Relaxed structures: In3Na5O4

A uniaxial stress strained In3Na5O4 along [010]. Positive strain is tensile. Indices refer to the conventional cell of the ordered crystal (Pmm2). The atoms and the rest of the lattice relaxed, so that the only stress is the imposed one.

In3Na5O4 (Pmm2), relaxed in r2SCAN (VASP):
{"group": "Pmm2", "cell": {"a": 3.502, "b": 7.609, "c": 8.023}, "sites": [["In", "1b", 0, 0.5, 0.6948], ["In", "2h", 0.5, 0.2889, 0.9464], ["Na", "1a", 0, 0, 0.1994], ["Na", "1a", 0, 0, 0.7827], ["Na", "1b", 0, 0.5, 0.2972], ["Na", "2h", 0.5, 0.1904, 0.4964], ["O", "1a", 0, 0, 0.4882], ["O", "1c", 0.5, 0, 0.0126], ["O", "1d", 0.5, 0.5, 0.1222], ["O", "1d", 0.5, 0.5, 0.5174]]}

In3Na5O4 (Pmm2), relaxed in revPBE (SIESTA):
{"group": "Pmm2", "cell": {"a": 3.611, "b": 7.92, "c": 8.278}, "sites": [["In", "1b", 0, 0.5, 0.6937], ["In", "2h", 0.5, 0.29, 0.9478], ["Na", "1a", 0, 0, 0.1973], ["Na", "1a", 0, 0, 0.7856], ["Na", "1b", 0, 0.5, 0.2944], ["Na", "2h", 0.5, 0.1889, 0.4987], ["O", "1a", 0, 0, 0.4886], ["O", "1c", 0.5, 0, 0.0092], ["O", "1d", 0.5, 0.5, 0.121], ["O", "1d", 0.5, 0.5, 0.5174]]}

In3Na5O4 (Pmm2), -1% uniaxial strain along [010], relaxed in r2SCAN (VASP):
{"group": "Pmm2", "cell": {"a": 3.515, "b": 7.53, "c": 8.044}, "sites": [["In", "1b", 0, 0.5, 0.6944], ["In", "2h", 0.5, 0.2884, 0.9454], ["Na", "1a", 0, 0, 0.2004], ["Na", "1a", 0, 0, 0.7806], ["Na", "1b", 0, 0.5, 0.2969], ["Na", "2h", 0.5, 0.1905, 0.4961], ["O", "1a", 0, 0, 0.488], ["O", "1c", 0.5, 0, 0.0164], ["O", "1d", 0.5, 0.5, 0.1227], ["O", "1d", 0.5, 0.5, 0.5177]]}

In3Na5O4 (Pmm2), -1% uniaxial strain along [010], relaxed in PBE (VASP):
{"group": "Pmm2", "cell": {"a": 3.564, "b": 7.688, "c": 8.182}, "sites": [["In", "1b", 0, 0.5, 0.6926], ["In", "2h", 0.5, 0.2887, 0.9481], ["Na", "1a", 0, 0, 0.2], ["Na", "1a", 0, 0, 0.7808], ["Na", "1b", 0, 0.5, 0.2951], ["Na", "2h", 0.5, 0.1901, 0.496], ["O", "1a", 0, 0, 0.4884], ["O", "1c", 0.5, 0, 0.0148], ["O", "1d", 0.5, 0.5, 0.1225], ["O", "1d", 0.5, 0.5, 0.5177]]}

In3Na5O4 (Pmm2), -1% uniaxial strain along [010], relaxed in revPBE (SIESTA):
{"group": "Pmm2", "cell": {"a": 3.622, "b": 7.841, "c": 8.3}, "sites": [["In", "1b", 0, 0.5, 0.6938], ["In", "2h", 0.5, 0.2901, 0.9471], ["Na", "1a", 0, 0, 0.1981], ["Na", "1a", 0, 0, 0.7841], ["Na", "1b", 0, 0.5, 0.2948], ["Na", "2h", 0.5, 0.1895, 0.4976], ["O", "1a", 0, 0, 0.488], ["O", "1c", 0.5, 0, 0.0117], ["O", "1d", 0.5, 0.5, 0.1223], ["O", "1d", 0.5, 0.5, 0.5178]]}

In3Na5O4 (Pmm2), -0.5% uniaxial strain along [010], relaxed in r2SCAN (VASP):
{"group": "Pmm2", "cell": {"a": 3.508, "b": 7.568, "c": 8.034}, "sites": [["In", "1b", 0, 0.5, 0.6944], ["In", "2h", 0.5, 0.2887, 0.9457], ["Na", "1a", 0, 0, 0.1999], ["Na", "1a", 0, 0, 0.7821], ["Na", "1b", 0, 0.5, 0.297], ["Na", "2h", 0.5, 0.1903, 0.4964], ["O", "1a", 0, 0, 0.4882], ["O", "1c", 0.5, 0, 0.0145], ["O", "1d", 0.5, 0.5, 0.1224], ["O", "1d", 0.5, 0.5, 0.5174]]}

In3Na5O4 (Pmm2), -0.5% uniaxial strain along [010], relaxed in PBE (VASP):
{"group": "Pmm2", "cell": {"a": 3.558, "b": 7.727, "c": 8.17}, "sites": [["In", "1b", 0, 0.5, 0.6926], ["In", "2h", 0.5, 0.2888, 0.9484], ["Na", "1a", 0, 0, 0.1995], ["Na", "1a", 0, 0, 0.782], ["Na", "1b", 0, 0.5, 0.295], ["Na", "2h", 0.5, 0.1898, 0.4965], ["O", "1a", 0, 0, 0.4886], ["O", "1c", 0.5, 0, 0.0132], ["O", "1d", 0.5, 0.5, 0.1219], ["O", "1d", 0.5, 0.5, 0.5174]]}

In3Na5O4 (Pmm2), -0.5% uniaxial strain along [010], relaxed in revPBE (SIESTA):
{"group": "Pmm2", "cell": {"a": 3.616, "b": 7.881, "c": 8.289}, "sites": [["In", "1b", 0, 0.5, 0.6938], ["In", "2h", 0.5, 0.2901, 0.9474], ["Na", "1a", 0, 0, 0.1977], ["Na", "1a", 0, 0, 0.7849], ["Na", "1b", 0, 0.5, 0.2947], ["Na", "2h", 0.5, 0.1892, 0.4981], ["O", "1a", 0, 0, 0.4882], ["O", "1c", 0.5, 0, 0.0102], ["O", "1d", 0.5, 0.5, 0.1217], ["O", "1d", 0.5, 0.5, 0.5176]]}

In3Na5O4 (Pmm2), +0.5% uniaxial strain along [010], relaxed in r2SCAN (VASP):
{"group": "Pmm2", "cell": {"a": 3.495, "b": 7.644, "c": 8.015}, "sites": [["In", "1b", 0, 0.5, 0.6947], ["In", "2h", 0.5, 0.2888, 0.9468], ["Na", "1a", 0, 0, 0.1993], ["Na", "1a", 0, 0, 0.7834], ["Na", "1b", 0, 0.5, 0.2971], ["Na", "2h", 0.5, 0.1903, 0.4967], ["O", "1a", 0, 0, 0.4884], ["O", "1c", 0.5, 0, 0.0115], ["O", "1d", 0.5, 0.5, 0.1216], ["O", "1d", 0.5, 0.5, 0.517]]}

In3Na5O4 (Pmm2), +0.5% uniaxial strain along [010], relaxed in PBE (VASP):
{"group": "Pmm2", "cell": {"a": 3.545, "b": 7.804, "c": 8.147}, "sites": [["In", "1b", 0, 0.5, 0.6922], ["In", "2h", 0.5, 0.2887, 0.949], ["Na", "1a", 0, 0, 0.1989], ["Na", "1a", 0, 0, 0.7843], ["Na", "1b", 0, 0.5, 0.2946], ["Na", "2h", 0.5, 0.1891, 0.4975], ["O", "1a", 0, 0, 0.4893], ["O", "1c", 0.5, 0, 0.0106], ["O", "1d", 0.5, 0.5, 0.1204], ["O", "1d", 0.5, 0.5, 0.5167]]}

In3Na5O4 (Pmm2), +0.5% uniaxial strain along [010], relaxed in revPBE (SIESTA):
{"group": "Pmm2", "cell": {"a": 3.604, "b": 7.96, "c": 8.269}, "sites": [["In", "1b", 0, 0.5, 0.6935], ["In", "2h", 0.5, 0.2898, 0.948], ["Na", "1a", 0, 0, 0.1975], ["Na", "1a", 0, 0, 0.7865], ["Na", "1b", 0, 0.5, 0.2938], ["Na", "2h", 0.5, 0.1884, 0.4992], ["O", "1a", 0, 0, 0.4888], ["O", "1c", 0.5, 0, 0.0085], ["O", "1d", 0.5, 0.5, 0.1199], ["O", "1d", 0.5, 0.5, 0.5169]]}

In3Na5O4 (Pmm2), +1% uniaxial strain along [010], relaxed in r2SCAN (VASP):
{"group": "Pmm2", "cell": {"a": 3.488, "b": 7.682, "c": 8.007}, "sites": [["In", "1b", 0, 0.5, 0.6947], ["In", "2h", 0.5, 0.2887, 0.9476], ["Na", "1a", 0, 0, 0.1987], ["Na", "1a", 0, 0, 0.7837], ["Na", "1b", 0, 0.5, 0.2969], ["Na", "2h", 0.5, 0.1901, 0.4969], ["O", "1a", 0, 0, 0.4886], ["O", "1c", 0.5, 0, 0.0101], ["O", "1d", 0.5, 0.5, 0.1211], ["O", "1d", 0.5, 0.5, 0.5169]]}

In3Na5O4 (Pmm2), +1% uniaxial strain along [010], relaxed in PBE (VASP):
{"group": "Pmm2", "cell": {"a": 3.538, "b": 7.843, "c": 8.137}, "sites": [["In", "1b", 0, 0.5, 0.6924], ["In", "2h", 0.5, 0.2885, 0.9496], ["Na", "1a", 0, 0, 0.1985], ["Na", "1a", 0, 0, 0.7848], ["Na", "1b", 0, 0.5, 0.2945], ["Na", "2h", 0.5, 0.1888, 0.4977], ["O", "1a", 0, 0, 0.4892], ["O", "1c", 0.5, 0, 0.0095], ["O", "1d", 0.5, 0.5, 0.1198], ["O", "1d", 0.5, 0.5, 0.5167]]}

In3Na5O4 (Pmm2), +1% uniaxial strain along [010], relaxed in revPBE (SIESTA):
{"group": "Pmm2", "cell": {"a": 3.598, "b": 8.0, "c": 8.259}, "sites": [["In", "1b", 0, 0.5, 0.6942], ["In", "2h", 0.5, 0.2898, 0.9489], ["Na", "1a", 0, 0, 0.1963], ["Na", "1a", 0, 0, 0.7865], ["Na", "1b", 0, 0.5, 0.2946], ["Na", "2h", 0.5, 0.1881, 0.4988], ["O", "1a", 0, 0, 0.4885], ["O", "1c", 0.5, 0, 0.0071], ["O", "1d", 0.5, 0.5, 0.1199], ["O", "1d", 0.5, 0.5, 0.5174]]}

In3Na5O4 (Pmm2), +1% uniaxial strain along [010], other dimensions held, relaxed in r2SCAN (VASP):
{"group": "Pmm2", "cell": {"a": 3.502, "b": 7.682, "c": 8.026}, "sites": [["In", "1b", 0, 0.5, 0.6944], ["In", "2h", 0.5, 0.2888, 0.9473], ["Na", "1a", 0, 0, 0.199], ["Na", "1a", 0, 0, 0.784], ["Na", "1b", 0, 0.5, 0.2967], ["Na", "2h", 0.5, 0.1898, 0.4969], ["O", "1a", 0, 0, 0.4884], ["O", "1c", 0.5, 0, 0.0107], ["O", "1d", 0.5, 0.5, 0.121], ["O", "1d", 0.5, 0.5, 0.5174]]}

In3Na5O4 (Pmm2), +1% uniaxial strain along [010], other dimensions held, relaxed in PBE (VASP):
{"group": "Pmm2", "cell": {"a": 3.551, "b": 7.843, "c": 8.158}, "sites": [["In", "1b", 0, 0.5, 0.692], ["In", "2h", 0.5, 0.2886, 0.9495], ["Na", "1a", 0, 0, 0.1985], ["Na", "1a", 0, 0, 0.7849], ["Na", "1b", 0, 0.5, 0.294], ["Na", "2h", 0.5, 0.1886, 0.4979], ["O", "1a", 0, 0, 0.4893], ["O", "1c", 0.5, 0, 0.01], ["O", "1d", 0.5, 0.5, 0.1196], ["O", "1d", 0.5, 0.5, 0.517]]}

In3Na5O4 (Pmm2), +1% uniaxial strain along [010], other dimensions held, relaxed in revPBE (SIESTA):
{"group": "Pmm2", "cell": {"a": 3.611, "b": 8.0, "c": 8.278}, "sites": [["In", "1b", 0, 0.5, 0.6933], ["In", "2h", 0.5, 0.2898, 0.9485], ["Na", "1a", 0, 0, 0.1966], ["Na", "1a", 0, 0, 0.7871], ["Na", "1b", 0, 0.5, 0.2935], ["Na", "2h", 0.5, 0.188, 0.4994], ["O", "1a", 0, 0, 0.489], ["O", "1c", 0.5, 0, 0.0078], ["O", "1d", 0.5, 0.5, 0.1195], ["O", "1d", 0.5, 0.5, 0.5173]]}
